Ho5Mn3Co18B4 (P6/mmm)

The starting structure is that of Nd5Co21B4 (P6/mmm), with Nd replaced by Ho, and the Co on one of its sites replaced by Mn.

VASP relaxed the atoms and the lattice in PBE, with PBE PAW potentials (B, Mn_pv, Co, Ho_3), a 520 eV cutoff, Gaussian smearing of 0.1 eV and 6×6×2 k-points along the computed cell's own vectors. The spins are collinear and spin–orbit coupling is left out, so no moment has an orbital part. An atom's moment is the part within a sphere round it, so the atoms' moments needn't add up to the cell's. In a test, such moments on V to Ni lay typically 0.2 to 0.4 μB from measured ordered moments.

Computing times, on virtual CPUs of a shared Intel Xeon server
Method | k-points | Work | Runs | Total CPU time
PBE (VASP) | 6×6×2 | 1 cell of 30 atoms, relaxed | 3 | 6.9 h
A total includes any relaxation, mostly from another method's geometry, and further runs for band edges, spin states, other properties or references, whose cells and meshes can differ.

The 4f electrons of Ho are frozen in the core, as in Ho³⁺, so no computed moment includes theirs. By Hund's rules the free ion has 10 μB, from spin and orbit together, and a crystal's field can lower that. The PBE formation energy is against the pure elements, each relaxed by the same method, and has no fitted corrections. In a test on known compounds, such values lay typically 0.05 eV per atom from measured enthalpies, and over 0.18 in one case of ten. It doesn't show whether the crystal is stable against other compounds.

The crystal is hexagonal (P6/mmm). Its 30-atom cell in fractional coordinates:
a, b, c = 4.985, 4.985, 17.567 Å; α, β, γ = 90°, 90°, 120°
B 0.3333 0.6667 0.3051
B 0.6667 0.3333 0.3051
B 0.6667 0.3333 0.6949
B 0.3333 0.6667 0.6949
Mn 0 0.5 0
Mn 0.5 0 0
Mn 0.5 0.5 0
Co 0.3333 0.6667 0.5
Co 0.6667 0.3333 0.5
Co 0.3333 0.6667 0.1093
Co 0.6667 0.3333 0.1093
Co 0.6667 0.3333 0.8907
Co 0.3333 0.6667 0.8907
Co 0 0.5 0.2234
Co 0.5 0 0.2234
Co 0.5 0.5 0.2234
Co 0 0.5 0.7766
Co 0.5 0 0.7766
Co 0.5 0.5 0.7766
Co 0 0.5 0.3887
Co 0.5 0 0.3887
Co 0.5 0.5 0.3887
Co 0 0.5 0.6113
Co 0.5 0 0.6113
Co 0.5 0.5 0.6113
Ho 0 0 0.5
Ho 0 0 0.1121
Ho 0 0 0.8879
Ho 0 0 0.3054
Ho 0 0 0.6946

Spin moments in μB, without the 4f electrons of Ho, in the same order of atoms:
PBE: −0.04 −0.04 −0.04 −0.04 1.93 1.93 1.93 1.61 1.61 1.28 1.28 1.28 1.28 0.54 0.54 0.54 0.54 0.54 0.54 0.85 0.85 0.85 0.85 0.85 0.85 −0.24 −0.23 −0.23 −0.20 −0.20

Property | Method and value
Net spin moment of the 30-atom cell, without the 4f electrons of Ho | PBE gives 21.16 μB
Formation energy | PBE gives −0.246 eV/atom
Volume | PBE gives 12.60 Å³ per atom

In PBE the state given has parallel spins, and no gap or one of under 0.1 eV. Its spins started with sizes of 4 μB on Mn and 2.5 μB on Co. The crystal was relaxed from a start with parallel spins. No other order was tried, so the true one is left open. The relaxation kept the symmetry of the atoms and their starting spins. Any distortions of under 0.02 Å were then averaged out.